Relaxed structures: WSe3O12

A uniaxial stress strained WSe3O12 along [001]. Positive strain is tensile. Indices refer to the conventional cell of the ordered crystal (C2). On the hexagonal axes of the simpler crystal in which W and Se aren't told apart, [001] is of the type <11-20>. The atoms and the rest of the lattice relaxed, so that the only stress is the imposed one.

WSe3O12 (C2), relaxed in HSE06 (VASP):
{"group": "C2", "cell": {"a": 9.589, "b": 7.9, "c": 4.57, "beta": 118.24}, "sites": [["O", "4c", 0.1221, 0.956, 0.292], ["O", "4c", 0.1236, 0.7917, 0.796], ["O", "4c", 0.1243, 0.6241, 0.2865], ["O", "4c", 0.1295, 0.1197, 0.7745], ["O", "4c", 0.1342, 0.4513, 0.8223], ["O", "4c", 0.1346, 0.3066, 0.2987], ["Se", "2a", 0, 0.7864, 0], ["Se", "4c", 0.2423, 0.9577, 0.7431], ["W", "2b", 0, 0.2994, 0.5]]}

WSe3O12 (C2), -2% uniaxial strain along [001], relaxed in HSE06 (VASP):
{"group": "C2", "cell": {"a": 9.575, "b": 7.951, "c": 4.479, "beta": 117.74}, "sites": [["O", "4c", 0.1221, 0.9557, 0.2923], ["O", "4c", 0.1235, 0.7919, 0.7962], ["O", "4c", 0.1245, 0.6238, 0.2908], ["O", "4c", 0.1295, 0.1196, 0.7791], ["O", "4c", 0.1341, 0.4519, 0.8195], ["O", "4c", 0.135, 0.3069, 0.2975], ["Se", "2a", 0, 0.7842, 0], ["Se", "4c", 0.2426, 0.9595, 0.7436], ["W", "2b", 0, 0.297, 0.5]]}

WSe3O12 (C2), -2% uniaxial strain along [001], relaxed in PBEsol (VASP):
{"group": "C2", "cell": {"a": 9.668, "b": 8.031, "c": 4.515, "beta": 117.69}, "sites": [["O", "4c", 0.1231, 0.9598, 0.2892], ["O", "4c", 0.1241, 0.7889, 0.792], ["O", "4c", 0.1246, 0.6231, 0.2977], ["O", "4c", 0.1288, 0.1208, 0.7847], ["O", "4c", 0.1328, 0.4535, 0.8147], ["O", "4c", 0.1345, 0.3035, 0.2973], ["Se", "2a", 0, 0.7855, 0], ["Se", "4c", 0.2439, 0.9601, 0.7457], ["W", "2b", 0, 0.2952, 0.5]]}

WSe3O12 (C2), -2% uniaxial strain along [001], relaxed in r2SCAN (VASP):
{"group": "C2", "cell": {"a": 9.638, "b": 8.001, "c": 4.5, "beta": 117.68}, "sites": [["O", "4c", 0.1227, 0.9582, 0.2913], ["O", "4c", 0.1238, 0.7901, 0.7942], ["O", "4c", 0.1244, 0.6236, 0.2949], ["O", "4c", 0.1293, 0.12, 0.783], ["O", "4c", 0.1336, 0.4533, 0.817], ["O", "4c", 0.1348, 0.3049, 0.2965], ["Se", "2a", 0, 0.7845, 0], ["Se", "4c", 0.2432, 0.9598, 0.7451], ["W", "2b", 0, 0.296, 0.5]]}

WSe3O12 (C2), -1% uniaxial strain along [001], relaxed in HSE06 (VASP):
{"group": "C2", "cell": {"a": 9.581, "b": 7.924, "c": 4.524, "beta": 117.99}, "sites": [["O", "4c", 0.122, 0.9559, 0.2924], ["O", "4c", 0.1236, 0.7918, 0.7961], ["O", "4c", 0.1243, 0.624, 0.2884], ["O", "4c", 0.1295, 0.1197, 0.7767], ["O", "4c", 0.1342, 0.4515, 0.8211], ["O", "4c", 0.1349, 0.3068, 0.2981], ["Se", "2a", 0, 0.7851, 0], ["Se", "4c", 0.2423, 0.9586, 0.7432], ["W", "2b", 0, 0.2983, 0.5]]}

WSe3O12 (C2), -1% uniaxial strain along [001], relaxed in PBEsol (VASP):
{"group": "C2", "cell": {"a": 9.673, "b": 8.004, "c": 4.561, "beta": 117.94}, "sites": [["O", "4c", 0.1231, 0.96, 0.2892], ["O", "4c", 0.1241, 0.7886, 0.792], ["O", "4c", 0.1245, 0.6231, 0.2955], ["O", "4c", 0.1288, 0.1208, 0.7826], ["O", "4c", 0.1331, 0.4533, 0.8162], ["O", "4c", 0.1342, 0.3033, 0.298], ["Se", "2a", 0, 0.7867, 0], ["Se", "4c", 0.2437, 0.9593, 0.7454], ["W", "2b", 0, 0.2964, 0.5]]}

WSe3O12 (C2), -1% uniaxial strain along [001], relaxed in r2SCAN (VASP):
{"group": "C2", "cell": {"a": 9.644, "b": 7.973, "c": 4.546, "beta": 117.93}, "sites": [["O", "4c", 0.1226, 0.9584, 0.2911], ["O", "4c", 0.1238, 0.7899, 0.7941], ["O", "4c", 0.1243, 0.6236, 0.2928], ["O", "4c", 0.1293, 0.12, 0.7808], ["O", "4c", 0.1338, 0.453, 0.8185], ["O", "4c", 0.1346, 0.3047, 0.2971], ["Se", "2a", 0, 0.7857, 0], ["Se", "4c", 0.2431, 0.9589, 0.7448], ["W", "2b", 0, 0.2972, 0.5]]}

WSe3O12 (C2), +1% uniaxial strain along [001], relaxed in HSE06 (VASP):
{"group": "C2", "cell": {"a": 9.596, "b": 7.876, "c": 4.616, "beta": 118.5}, "sites": [["O", "4c", 0.1219, 0.9562, 0.2913], ["O", "4c", 0.1237, 0.7914, 0.7958], ["O", "4c", 0.1242, 0.6243, 0.2846], ["O", "4c", 0.1296, 0.1197, 0.7723], ["O", "4c", 0.1342, 0.4511, 0.8235], ["O", "4c", 0.1344, 0.3064, 0.2993], ["Se", "2a", 0, 0.7876, 0], ["Se", "4c", 0.2423, 0.9569, 0.743], ["W", "2b", 0, 0.3005, 0.5]]}

WSe3O12 (C2), +1% uniaxial strain along [001], relaxed in PBEsol (VASP):
{"group": "C2", "cell": {"a": 9.685, "b": 7.958, "c": 4.654, "beta": 118.44}, "sites": [["O", "4c", 0.1229, 0.9604, 0.2886], ["O", "4c", 0.1242, 0.7883, 0.7918], ["O", "4c", 0.1244, 0.6231, 0.2914], ["O", "4c", 0.1289, 0.1209, 0.7784], ["O", "4c", 0.1334, 0.4528, 0.8189], ["O", "4c", 0.1337, 0.3029, 0.2996], ["Se", "2a", 0, 0.7895, 0], ["Se", "4c", 0.2439, 0.9577, 0.7455], ["W", "2b", 0, 0.2983, 0.5]]}

WSe3O12 (C2), +1% uniaxial strain along [001], relaxed in r2SCAN (VASP):
{"group": "C2", "cell": {"a": 9.656, "b": 7.924, "c": 4.637, "beta": 118.43}, "sites": [["O", "4c", 0.1225, 0.9588, 0.2904], ["O", "4c", 0.1239, 0.7894, 0.7935], ["O", "4c", 0.1241, 0.6237, 0.2888], ["O", "4c", 0.1294, 0.1201, 0.7765], ["O", "4c", 0.134, 0.4526, 0.8211], ["O", "4c", 0.1341, 0.3043, 0.2983], ["Se", "2a", 0, 0.7882, 0], ["Se", "4c", 0.2431, 0.9573, 0.7446], ["W", "2b", 0, 0.2994, 0.5]]}

WSe3O12 (C2), +2% uniaxial strain along [001], relaxed in HSE06 (VASP):
{"group": "C2", "cell": {"a": 9.605, "b": 7.856, "c": 4.661, "beta": 118.76}, "sites": [["O", "4c", 0.1218, 0.9564, 0.2914], ["O", "4c", 0.1238, 0.7913, 0.7956], ["O", "4c", 0.1241, 0.6243, 0.2825], ["O", "4c", 0.1297, 0.1198, 0.77], ["O", "4c", 0.1342, 0.4508, 0.8247], ["O", "4c", 0.1343, 0.3063, 0.2999], ["Se", "2a", 0, 0.7885, 0], ["Se", "4c", 0.2423, 0.956, 0.7428], ["W", "2b", 0, 0.3015, 0.5]]}

WSe3O12 (C2), +2% uniaxial strain along [001], relaxed in PBEsol (VASP):
{"group": "C2", "cell": {"a": 9.69, "b": 7.935, "c": 4.7, "beta": 118.68}, "sites": [["O", "4c", 0.1227, 0.9605, 0.2881], ["O", "4c", 0.1243, 0.623, 0.2892], ["O", "4c", 0.1244, 0.7881, 0.7915], ["O", "4c", 0.129, 0.121, 0.7762], ["O", "4c", 0.1334, 0.4527, 0.8202], ["O", "4c", 0.1335, 0.3027, 0.3004], ["Se", "2a", 0, 0.7908, 0], ["Se", "4c", 0.244, 0.9569, 0.7456], ["W", "2b", 0, 0.2993, 0.5]]}

WSe3O12 (C2), +2% uniaxial strain along [001], relaxed in r2SCAN (VASP):
{"group": "C2", "cell": {"a": 9.663, "b": 7.901, "c": 4.683, "beta": 118.67}, "sites": [["O", "4c", 0.1223, 0.9589, 0.2895], ["O", "4c", 0.1241, 0.6239, 0.2866], ["O", "4c", 0.1241, 0.7893, 0.7931], ["O", "4c", 0.1295, 0.1201, 0.7741], ["O", "4c", 0.1339, 0.3041, 0.2989], ["O", "4c", 0.134, 0.4524, 0.8223], ["Se", "2a", 0, 0.7895, 0], ["Se", "4c", 0.2432, 0.9564, 0.7448], ["W", "2b", 0, 0.3004, 0.5]]}

WSe3O12 (C2), +2% uniaxial strain along [001], other dimensions held, relaxed in HSE06 (VASP):
{"group": "C2", "cell": {"a": 9.632, "b": 7.9, "c": 4.661, "beta": 118.73}, "sites": [["O", "4c", 0.1217, 0.9558, 0.2915], ["O", "4c", 0.124, 0.792, 0.7958], ["O", "4c", 0.1241, 0.6245, 0.2822], ["O", "4c", 0.1298, 0.1197, 0.7694], ["O", "4c", 0.1339, 0.45, 0.8245], ["O", "4c", 0.1342, 0.3072, 0.3007], ["Se", "2a", 0, 0.7882, 0], ["Se", "4c", 0.2424, 0.9562, 0.7432], ["W", "2b", 0, 0.3007, 0.5]]}

WSe3O12 (C2), +2% uniaxial strain along [001], other dimensions held, relaxed in PBEsol (VASP):
{"group": "C2", "cell": {"a": 9.722, "b": 7.979, "c": 4.7, "beta": 118.66}, "sites": [["O", "4c", 0.1227, 0.9601, 0.2889], ["O", "4c", 0.1242, 0.6231, 0.2889], ["O", "4c", 0.1245, 0.7888, 0.7918], ["O", "4c", 0.1292, 0.121, 0.7757], ["O", "4c", 0.1333, 0.4518, 0.8199], ["O", "4c", 0.1335, 0.3036, 0.3013], ["Se", "2a", 0, 0.7902, 0], ["Se", "4c", 0.2441, 0.9571, 0.7458], ["W", "2b", 0, 0.2986, 0.5]]}

WSe3O12 (C2), +2% uniaxial strain along [001], other dimensions held, relaxed in r2SCAN (VASP):
{"group": "C2", "cell": {"a": 9.693, "b": 7.947, "c": 4.683, "beta": 118.65}, "sites": [["O", "4c", 0.1223, 0.9584, 0.2902], ["O", "4c", 0.124, 0.6239, 0.2864], ["O", "4c", 0.1242, 0.79, 0.7935], ["O", "4c", 0.1297, 0.1201, 0.7738], ["O", "4c", 0.1338, 0.4516, 0.822], ["O", "4c", 0.1338, 0.305, 0.2997], ["Se", "2a", 0, 0.789, 0], ["Se", "4c", 0.2433, 0.9566, 0.745], ["W", "2b", 0, 0.2996, 0.5]]}
